Relaxed structures: Ta3Nb4C7

The amount of P in Ta3Nb4C7 was varied, by putting it in place of one C atom (site 2 of 4) in cells of 42 and 14 atoms. In each cell the atoms and the lattice relaxed.

Ta3Nb4C7 (R-3m), relaxed in r2SCAN+SOC:
{"group": "R-3m", "cell": {"a": 3.163, "c": 54.246}, "sites": [["C", "3b", 0, 0, 0.5], ["C", "6c", 0, 0, 0.0718], ["C", "6c", 0, 0, 0.2147], ["C", "6c", 0, 0, 0.3567], ["Nb", "6c", 0, 0, 0.143], ["Nb", "6c", 0, 0, 0.2857], ["Ta", "3a", 0, 0, 0], ["Ta", "6c", 0, 0, 0.4284]]}

Ta3Nb4C7 (R-3m), relaxed in HSE06:
{"group": "R-3m", "cell": {"a": 3.148, "c": 53.977}, "sites": [["C", "3b", 0, 0, 0.5], ["C", "6c", 0, 0, 0.0717], ["C", "6c", 0, 0, 0.2146], ["C", "6c", 0, 0, 0.3568], ["Nb", "6c", 0, 0, 0.1431], ["Nb", "6c", 0, 0, 0.2857], ["Ta", "3a", 0, 0, 0], ["Ta", "6c", 0, 0, 0.4285]]}

P substituting for C (site 2 of 4) in Ta3Nb4C7 (R-3m), 4.76% P, relaxed in r2SCAN:
42
Lattice="4.7808 -2.7602 0.0011 0.0005 5.5213 -0.0005 -1.5906 0.9183 18.2131" pbc="T T T"
C 1.597 -0.919 1.226
C 0.001 1.837 1.226
C 3.184 1.843 1.226
Nb 3.191 -1.838 2.528
Nb 1.594 0.916 2.527
Nb -0.001 3.681 2.609
C 3.223 0.021 3.853
C 1.559 2.781 3.851
C 0 5.48 3.852
Ta 1.718 -0.844 5.067
Ta -0.003 1.695 5.066
Ta 3.061 1.914 5.067
C 1.595 0.922 6.47
P 0.002 3.68 6.508
C 3.187 3.679 6.47
Nb 3.048 -0.085 7.938
Nb 0.004 0.164 7.937
Nb 1.74 2.676 7.939
C 3.224 1.82 9.182
C 0.002 1.879 9.179
C 1.562 4.58 9.179
Nb 0.002 3.68 10.383
Nb 3.19 -1.839 10.484
Nb 1.594 0.917 10.484
C 0.002 0.002 11.783
C 3.187 -0.002 11.784
C 1.599 2.758 11.783
Ta 0.003 1.848 13.056
Ta 3.199 1.834 13.054
Ta 1.589 4.595 13.056
C 1.597 0.92 14.303
C 0.003 3.679 14.306
C 3.19 3.679 14.303
Nb 0.004 0.002 15.61
Nb 3.187 -0.004 15.61
Nb 1.598 2.759 15.61
C 0.003 1.839 16.923
C 3.191 1.839 16.922
C 1.597 4.599 16.923
Ta 1.604 0.922 18.175
Ta -0.004 3.683 18.177
Ta 3.191 3.672 18.175

P substituting for C (site 2 of 4) in Ta3Nb4C7 (R-3m), 4.76% P, relaxed in PBEsol:
42
Lattice="4.7493 -2.742 0.0012 0.0011 5.486 -0.0006 -1.5796 0.912 18.0929" pbc="T T T"
C 1.585 -0.914 1.224
C 0.001 1.826 1.224
C 3.164 1.831 1.224
Nb 3.169 -1.826 2.519
Nb 1.583 0.911 2.519
Nb 0 3.658 2.573
C 3.203 0.022 3.823
C 1.548 2.764 3.821
C 0.001 5.444 3.821
Ta 1.701 -0.843 5.036
Ta -0.002 1.691 5.035
Ta 3.048 1.898 5.035
C 1.585 0.916 6.436
C 3.167 3.656 6.436
P 0.002 3.656 6.47
Nb 3.037 -0.079 7.886
Nb 0.004 0.152 7.886
Nb 1.719 2.665 7.888
C 3.205 1.807 9.121
C 0.002 1.869 9.12
C 1.55 4.55 9.12
Nb 0.003 3.656 10.338
Nb 3.169 -1.827 10.404
Nb 1.584 0.912 10.403
C 0.002 0.001 11.699
C 3.167 -0.002 11.699
C 1.589 2.74 11.699
Ta 0.003 1.832 12.967
Ta 3.175 1.825 12.966
Ta 1.583 4.568 12.967
C 1.587 0.914 14.213
C 0.003 3.656 14.214
C 3.17 3.655 14.213
Nb 0.005 0.002 15.507
Nb 3.167 -0.004 15.508
Nb 1.588 2.741 15.507
C 0.004 1.828 16.805
C 3.171 1.827 16.805
C 1.587 4.569 16.805
Ta 1.591 0.914 18.056
Ta 0 3.658 18.056
Ta 3.171 3.652 18.056

P substituting for C (site 2 of 4) in Ta3Nb4C7 (R-3m), 4.76% P, relaxed in r2SCAN+SOC:
42
Lattice="4.7795 -2.7594 0.0009 0.0006 5.5198 -0.0005 -1.5905 0.9182 18.2142" pbc="T T T"
C 1.596 -0.919 1.226
C 0.001 1.837 1.225
C 3.183 1.842 1.226
Nb 3.19 -1.838 2.527
Nb 1.594 0.917 2.527
Nb -0.001 3.681 2.61
C 3.222 0.021 3.854
C 1.558 2.781 3.852
C 0.001 5.478 3.853
Ta 1.718 -0.844 5.067
Ta -0.003 1.693 5.066
Ta 3.059 1.914 5.067
C 1.595 0.922 6.469
P 0.002 3.679 6.507
C 3.186 3.678 6.469
Nb 3.046 -0.085 7.938
Nb 0.004 0.164 7.937
Nb 1.74 2.676 7.939
C 3.223 1.82 9.182
C 0.002 1.878 9.18
C 1.561 4.579 9.18
Nb 0.002 3.679 10.383
Nb 3.189 -1.838 10.486
Nb 1.593 0.917 10.485
C 0.002 0.002 11.785
C 3.186 -0.002 11.785
C 1.599 2.757 11.785
Ta 0.002 1.848 13.057
Ta 3.198 1.834 13.055
Ta 1.588 4.594 13.057
C 1.596 0.919 14.303
C 0.003 3.679 14.306
C 3.189 3.678 14.303
Nb 0.004 0.002 15.611
Nb 3.186 -0.004 15.612
Nb 1.597 2.758 15.611
C 0.003 1.839 16.925
C 3.189 1.839 16.923
C 1.596 4.598 16.925
Ta 1.603 0.922 18.177
Ta -0.004 3.683 18.178
Ta 3.19 3.671 18.177

P substituting for C (site 2 of 4) in Ta3Nb4C7 (R-3m), 4.76% P, relaxed in HSE06:
42
Lattice="4.7589 -2.7476 0.001 0.0001 5.4954 -0.0005 -1.5833 0.9141 18.1124" pbc="T T T"
C 1.589 -0.915 1.226
C 0.001 1.829 1.226
C 3.17 1.833 1.226
Nb 3.178 -1.83 2.519
Nb 1.588 0.91 2.518
Nb -0.003 3.666 2.592
C 3.207 0.02 3.828
C 1.552 2.767 3.826
C 0 5.455 3.827
Ta 1.704 -0.841 5.039
Ta -0.006 1.693 5.039
Ta 3.051 1.902 5.041
C 1.587 0.919 6.442
C 3.171 3.662 6.442
P 0.002 3.662 6.483
Nb 3.031 -0.087 7.897
Nb 0.004 0.166 7.896
Nb 1.735 2.662 7.899
C 3.208 1.811 9.131
C 0.002 1.87 9.127
C 1.555 4.559 9.127
Nb 0.002 3.662 10.32
Nb 3.176 -1.829 10.422
Nb 1.586 0.912 10.422
C 0.002 0.002 11.709
C 3.172 -0.002 11.709
C 1.591 2.745 11.709
Ta 0.003 1.839 12.983
Ta 3.184 1.825 12.978
Ta 1.581 4.573 12.983
C 1.589 0.915 14.227
C 0.003 3.662 14.231
C 3.175 3.661 14.227
Nb 0.002 0.001 15.523
Nb 3.173 -0.002 15.524
Nb 1.59 2.745 15.524
C 0.003 1.831 16.824
C 3.176 1.83 16.822
C 1.589 4.577 16.824
Ta 1.596 0.918 18.074
Ta -0.003 3.665 18.08
Ta 3.176 3.655 18.074

P substituting for C (site 2 of 4) in Ta3Nb4C7 (R-3m), 14.3% P, relaxed in r2SCAN:
14
Lattice="-3.189 0 0 1.5945 -2.7618 0 1.5945 0.9206 18.9365" pbc="T T T"
C -1.595 -0.921 1.125
Nb 0 -1.841 2.471
C 0 0 3.764
Ta -1.595 -0.921 4.885
P 0 -1.841 6.726
Nb 0 0 8.644
C 1.595 -0.921 9.78
Nb 0 -1.841 11.054
C 0 0 12.403
Ta 1.595 -0.921 13.689
C 0 -1.841 14.914
Nb 0 0 16.231
C 1.595 -0.921 17.553
Ta 0 -1.841 18.784

P substituting for C (site 2 of 4) in Ta3Nb4C7 (R-3m), 14.3% P, relaxed in PBEsol:
14
Lattice="-3.1628 0 0 1.5814 -2.7391 0 1.5814 0.913 18.8796" pbc="T T T"
C -1.581 -0.913 1.121
Nb 0 -1.826 2.449
C 0 0 3.733
Ta -1.581 -0.913 4.862
P 0 -1.826 6.717
Nb 0 0 8.627
C 1.581 -0.913 9.767
Nb 0 -1.826 11.035
C 0 0 12.365
Ta 1.581 -0.913 13.648
C 0 -1.826 14.879
Nb 0 0 16.182
C 1.581 -0.913 17.489
Ta 0 -1.826 18.724

P substituting for C (site 2 of 4) in Ta3Nb4C7 (R-3m), 14.3% P, relaxed in r2SCAN+SOC:
14
Lattice="-3.1885 0 0 1.5942 -2.7613 0 1.5942 0.9204 18.9335" pbc="T T T"
C -1.594 -0.92 1.123
Nb 0 -1.841 2.47
C 0 0 3.764
Ta -1.594 -0.92 4.883
P 0 -1.841 6.725
Nb 0 0 8.643
C 1.594 -0.92 9.779
Nb 0 -1.841 11.053
C 0 0 12.402
Ta 1.594 -0.92 13.687
C 0 -1.841 14.911
Nb 0 0 16.228
C 1.594 -0.92 17.551
Ta 0 -1.841 18.781

P substituting for C (site 2 of 4) in Ta3Nb4C7 (R-3m), 14.3% P, relaxed in HSE06:
14
Lattice="-3.1724 0 0 1.5862 -2.7474 0 1.5862 0.9158 18.8551" pbc="T T T"
C -1.586 -0.916 1.121
Nb 0 -1.832 2.458
C 0 0 3.732
Ta -1.586 -0.916 4.855
P 0 -1.832 6.708
Nb 0 0 8.619
C 1.586 -0.916 9.748
Nb 0 -1.832 11.007
C 0 0 12.347
Ta 1.586 -0.916 13.63
C 0 -1.832 14.855
Nb 0 0 16.162
C 1.586 -0.916 17.472
Ta 0 -1.832 18.7
